Relaxed structures: RhCu5

One point defect at a time was put into RhCu5: Rh-on-Cu antisite (site 3 of 3); Rh vacancy. The perfect cell has 36 atoms. Its lattice was held, and the atoms relaxed.

A neutral Rh-on-Cu antisite (site 3 of 3) in RhCu5 (Cmmm), 36-atom cell, relaxed in r2SCAN:
{"group": "Amm2", "cell": {"a": 7.246, "b": 11.079, "c": 10.677}, "sites": [["Cu", "2a", 0, 0, 0.1626], ["Cu", "2a", 0, 0, 0.5067], ["Cu", "2a", 0, 0, 0.8304], ["Cu", "2b", 0.5, 0, 0.5043], ["Cu", "2b", 0.5, 0, 0.833], ["Cu", "4c", 0.2444, 0, 0.9986], ["Cu", "4c", 0.2513, 0, 0.6648], ["Cu", "4d", 0, 0.1655, 0.3346], ["Cu", "4d", 0, 0.1674, 0.002], ["Cu", "4d", 0, 0.1676, 0.6637], ["Cu", "4e", 0.5, 0.1671, 0.0014], ["Cu", "4e", 0.5, 0.1672, 0.3357], ["Cu", "4e", 0.5, 0.1675, 0.6641], ["Cu", "8f", 0.248, 0.1669, 0.1632], ["Cu", "8f", 0.2495, 0.1661, 0.5034], ["Rh", "2b", 0.5, 0, 0.1647], ["Rh", "4c", 0.2463, 0, 0.3353], ["Rh", "8f", 0.249, 0.1674, 0.8329]]}

A neutral Rh-on-Cu antisite (site 3 of 3) in RhCu5 (Cmmm), 36-atom cell, relaxed in PBEsol:
{"group": "Amm2", "cell": {"a": 7.216, "b": 11.024, "c": 10.645}, "sites": [["Cu", "2a", 0, 0, 0.1628], ["Cu", "2a", 0, 0, 0.5062], ["Cu", "2a", 0, 0, 0.8306], ["Cu", "2b", 0.5, 0, 0.504], ["Cu", "2b", 0.5, 0, 0.833], ["Cu", "4c", 0.2448, 0, 0.9988], ["Cu", "4c", 0.2512, 0, 0.6648], ["Cu", "4d", 0, 0.1656, 0.3345], ["Cu", "4d", 0, 0.1674, 0.0019], ["Cu", "4d", 0, 0.1675, 0.6638], ["Cu", "4e", 0.5, 0.1669, 0.0014], ["Cu", "4e", 0.5, 0.1673, 0.3356], ["Cu", "4e", 0.5, 0.1674, 0.6642], ["Cu", "8f", 0.2481, 0.167, 0.1634], ["Cu", "8f", 0.2496, 0.1661, 0.5032], ["Rh", "2b", 0.5, 0, 0.1652], ["Rh", "4c", 0.2466, 0, 0.335], ["Rh", "8f", 0.2491, 0.1672, 0.8329]]}

A neutral Rh vacancy in RhCu5 (Cmmm), 36-atom cell, relaxed in r2SCAN:
{"group": "Cmmm", "cell": {"a": 10.677, "b": 11.079, "c": 7.246}, "sites": [["Cu", "4g", 0.1707, 0.5, 0], ["Cu", "4h", 0.173, 0.5, 0.5], ["Cu", "4l", 0, 0.5, 0.2527], ["Cu", "8n", 0, 0.1655, 0.2469], ["Cu", "8o", 0.1634, 0, 0.2416], ["Cu", "8p", 0.1661, 0.1653, 0], ["Cu", "8q", 0.1682, 0.1664, 0.5], ["Cu", "16r", 0.1706, 0.3339, 0.2494], ["Rh", "2d", 0, 0, 0.5], ["Rh", "4i", 0, 0.3338, 0], ["Rh", "4j", 0, 0.3337, 0.5]]}

A neutral Rh vacancy in RhCu5 (Cmmm), 36-atom cell, relaxed in PBEsol:
{"group": "Cmmm", "cell": {"a": 10.645, "b": 11.024, "c": 7.216}, "sites": [["Cu", "4g", 0.1706, 0.5, 0], ["Cu", "4h", 0.1729, 0.5, 0.5], ["Cu", "4l", 0, 0.5, 0.2527], ["Cu", "8n", 0, 0.1655, 0.2467], ["Cu", "8o", 0.1633, 0, 0.2416], ["Cu", "8p", 0.166, 0.1653, 0], ["Cu", "8q", 0.168, 0.1664, 0.5], ["Cu", "16r", 0.1705, 0.3339, 0.2494], ["Rh", "2d", 0, 0, 0.5], ["Rh", "4i", 0, 0.334, 0], ["Rh", "4j", 0, 0.3337, 0.5]]}
